Relaxed structures: Ga3BN2As2

One point defect at a time was put into Ga3BN2As2: N-on-B antisite; As interstitial. The perfect cell has 32 atoms. Its lattice was held, and the atoms relaxed.

Ga3BN2As2 (Cm), relaxed in PBEsol:
{"group": "Cm", "cell": {"a": 12.801, "b": 3.424, "c": 5.972, "beta": 117.54}, "sites": [["As", "2a", 0.1923, 0, 0.8948], ["As", "2a", 0.4283, 0.5, 0.2614], ["B", "2a", 0.2445, 0.5, 0.1235], ["Ga", "2a", 0.0175, 0.5, 0.1373], ["Ga", "2a", 0.2545, 0, 0.5532], ["Ga", "2a", 0.4848, 0.5, 0.6921], ["N", "2a", 0.2001, 0.5, 0.3255], ["N", "2a", 0.428, 0, 0.7622]]}

A neutral N-on-B antisite in Ga3BN2As2 (Cm), 32-atom cell, relaxed in r2SCAN (doubtful: the result may have an error that comes from the set-up or the analysis):
32
Lattice="0 -6.8988 0 2.7798 3.4494 -5.2742 10.0025 -3.4494 5.3682" pbc="T T T"
Ga 2.471 -1.725 -4.551
Ga 2.634 1.725 -4.531
N 4.24 -1.725 -3.515
N 4.443 1.725 -3.485
Ga 4.488 -3.491 -2.256
Ga 4.488 0.042 -2.256
Ga 7.095 -1.725 -1.751
Ga 7.09 -5.174 -1.609
N 6.181 -3.429 -1.281
N 6.181 -0.02 -1.281
As 9.162 -5.174 -0.486
As 2.752 -3.442 -0.476
As 9.134 -1.725 -0.54
As 2.752 -0.007 -0.476
Ga 6.281 -6.884 0.73
B 9.189 -6.918 0.712
Ga 6.281 -3.464 0.73
B 9.189 -3.43 0.712
B 2.827 -1.725 0.74
N 2.506 -5.174 0.826
As 4.765 -5.174 1.211
As 4.831 -1.725 1.403
As 11.14 -6.938 1.49
As 11.14 -3.41 1.49
N 8.078 -6.918 1.789
N 8.078 -3.43 1.789
Ga 8.125 -8.623 2.986
Ga 8.12 -5.174 2.977
Ga 10.674 -6.9 3.77
Ga 10.674 -3.448 3.77
N 9.751 -8.623 4.124
N 9.76 -5.174 4.119

A neutral N-on-B antisite in Ga3BN2As2 (Cm), 32-atom cell, relaxed in PBEsol (doubtful: the result may have an error that comes from the set-up or the analysis):
32
Lattice="0 -6.8472 0 2.7919 3.4236 -5.2794 10.0091 -3.4236 5.3541" pbc="T T T"
Ga 2.484 -1.712 -4.553
Ga 2.682 1.712 -4.544
N 4.245 -1.712 -3.529
N 4.463 1.712 -3.492
Ga 4.493 -3.459 -2.259
Ga 4.493 0.035 -2.259
Ga 7.099 -1.712 -1.757
Ga 7.112 -5.135 -1.627
N 6.19 -3.413 -1.28
N 6.19 -0.011 -1.28
As 9.152 -1.712 -0.564
As 9.188 -5.135 -0.499
As 2.764 -3.411 -0.47
As 2.764 -0.013 -0.47
B 9.203 -6.871 0.696
Ga 6.315 -6.786 0.725
Ga 6.315 -3.485 0.725
B 9.203 -3.4 0.696
B 2.835 -1.712 0.746
N 2.475 -5.135 0.815
As 4.666 -5.135 1.178
As 4.843 -1.712 1.379
As 11.14 -6.903 1.473
As 11.14 -3.368 1.473
N 8.101 -6.867 1.775
N 8.101 -3.404 1.775
Ga 8.138 -8.559 2.97
Ga 8.13 -5.135 2.957
Ga 10.689 -6.848 3.762
Ga 10.689 -3.423 3.762
N 9.758 -8.559 4.119
N 9.763 -5.135 4.105

A neutral As interstitial in Ga3BN2As2 (Cm), 32-atom cell, relaxed in r2SCAN:
33
Lattice="0 -6.8988 0 2.7798 3.4494 -5.2742 10.0025 -3.4494 5.3682" pbc="T T T"
Ga 2.662 1.759 -4.588
N 4.418 1.818 -3.51
N 5.235 -2.088 -3.087
As 3.442 -1.517 -3.042
Ga 4.584 -3.647 -2.088
Ga 4.419 0.382 -2.092
Ga 6.795 -1.744 -1.736
Ga 7.154 -5.181 -1.601
N 6.151 0.078 -1.247
N 6.252 -3.553 -1.087
As 8.993 -1.718 -0.598
As 9.194 -5.181 -0.525
As 2.74 -3.569 -0.354
As 2.685 0.074 -0.424
Ga 12.277 -5.156 0.353
B 9.148 -6.952 0.67
Ga 6.325 -6.936 0.695
B 9.113 -3.397 0.673
B 2.768 -1.709 0.707
Ga 6.302 -3.438 0.811
B 3.026 -5.315 0.861
As 11.079 -6.914 1.34
As 11.061 -3.379 1.302
As 4.995 -5.219 1.424
As 4.758 -1.705 1.377
N 8.036 -6.911 1.736
N 8.035 -3.442 1.772
Ga 8.093 -8.613 2.863
Ga 8.104 -5.182 2.995
Ga 10.731 -3.463 3.617
Ga 10.793 -6.862 3.652
N 9.782 -8.606 3.779
N 9.808 -5.169 4.052

A neutral As interstitial in Ga3BN2As2 (Cm), 32-atom cell, relaxed in PBEsol:
33
Lattice="0 -6.8472 0 2.7919 3.4236 -5.2794 10.0091 -3.4236 5.3541" pbc="T T T"
Ga 2.698 1.743 -4.599
N 4.438 1.804 -3.519
N 5.215 -2.048 -3.065
As 3.388 -1.5 -3.024
Ga 4.591 -3.625 -2.082
Ga 4.429 0.385 -2.085
Ga 6.798 -1.727 -1.725
Ga 7.178 -5.137 -1.604
N 6.162 0.088 -1.245
N 6.26 -3.526 -1.081
As 9.008 -1.709 -0.613
As 9.229 -5.144 -0.537
As 2.687 0.074 -0.412
As 2.742 -3.541 -0.344
Ga 12.327 -5.129 0.291
Ga 6.341 -6.879 0.69
B 9.161 -6.901 0.65
B 9.122 -3.38 0.654
B 2.771 -1.696 0.71
Ga 6.307 -3.418 0.818
B 2.99 -5.265 0.883
As 11.096 -6.863 1.304
As 11.08 -3.362 1.255
As 4.969 -5.187 1.431
As 4.755 -1.687 1.374
N 8.053 -6.853 1.715
N 8.05 -3.426 1.754
Ga 8.108 -8.551 2.837
Ga 8.113 -5.146 2.979
Ga 10.82 -6.801 3.62
Ga 10.762 -3.452 3.577
N 9.813 -8.545 3.721
N 9.818 -5.132 4.031
